Tetragonal Hf5NbPd2 from first principles

Hf5NbPd2 was built from Nb3Pd (Cmmm) by replacing 83.3% of the Nb by Hf in an ordered pattern.

Method
The geometry is from r2SCAN (our DFT code, 500 eV cutoff) under symmetry constraints. Values from the hybrid HSE12 (our DFT code), PBEsol (our DFT code) and the machine-learned potential SevenNet-l3i5 follow a separate relaxation.

Computing times, on virtual CPUs of a shared AMD EPYC server
Method | k-points | One run
r2SCAN (our DFT code) | 11×11×11 | 2.4 min on 2 CPUs
PBEsol (our DFT code) | 11×11×11 | 3.2 min on 1 CPU
SCAN+rVV10 (VASP) | 11×11×11 | not given
HSE12 (our DFT code) | 9×9×9 | 87 s on 16 CPUs
SevenNet-l3i5 | n/a | under 1 s on 1 CPU
One run is the wall time to compute the 8-atom cell from scratch, at fixed geometry with those k-points, plus any analysis of its bands, orbitals and charges, which differs between methods.

The cell's proportions changed by 69% as it relaxed. HSE12 tends to make a metal's bands too wide and its moments too large, so a GGA is often nearer to measurement. HSE12 is a refit of the screened hybrid HSE06, with more exact exchange. The density of states is a broadened average over interpolated bands, and can be 20% or more from the value at the Fermi level itself.

Structure
The crystal is tetragonal (I4/mmm). Its primitive cell in extended XYZ format, in Å:
8
Lattice="4.6158 0 0 0 -4.6158 0 -2.3079 2.3079 -7.2819" pbc="T T T"
Nb 0 0 0
Hf 2.308 -2.308 0
Hf 0 -2.308 -5.357
Hf 2.308 0 -5.357
Hf 0 -2.308 -1.925
Hf 2.308 0 -1.925
Pd 2.308 -2.308 -3.617
Pd 0 0 -3.665

Properties
Formation energy (eV/atom): r2SCAN gives −0.338, PBEsol gives −0.348, SevenNet-l3i5 gives −0.418
Volume per atom (Å³): r2SCAN gives 19.39, HSE12 gives 19.81, PBEsol gives 18.88, SevenNet-l3i5 gives 19.64
Bulk modulus (GPa): PBEsol gives 144, SevenNet-l3i5 gives 137
Density of states within 0.4 eV of E_F (states/eV per atom): r2SCAN gives 0.83, HSE12 gives 0.61, PBEsol gives 0.83
Shear modulus (GPa): PBEsol gives 50, SevenNet-l3i5 gives 24
Debye temperature from elasticity (K): PBEsol gives 244, SevenNet-l3i5 gives 173

It has no band gap in r2SCAN. It has none in HSE12 either.

Stability
At 0 K, r2SCAN finds no imaginary vibration at the zone centre.